Relaxed structures: WNi

In WNi, every Ni atom was replaced by Co, Cu, Ru or Pt. Each began in the structure of WNi, and the atoms and the lattice relaxed within its symmetry.

WCo (R-3m), spin-polarized, relaxed in PBEsol:
{"group": "R-3m", "cell": {"a": 2.676, "c": 12.709}, "sites": [["Co", "3a", 0, 0, 0], ["W", "3b", 0, 0, 0.5]]}

WPt (R-3m), relaxed in PBEsol:
{"group": "R-3m", "cell": {"a": 2.773, "c": 13.711}, "sites": [["Pt", "3a", 0, 0, 0], ["W", "3b", 0, 0, 0.5]]}

WCu (R-3m), held on the lattice of WNi, relaxed in PBEsol:
{"group": "R-3m", "cell": {"a": 2.675, "c": 12.888}, "sites": [["Cu", "3a", 0, 0, 0], ["W", "3b", 0, 0, 0.5]]}
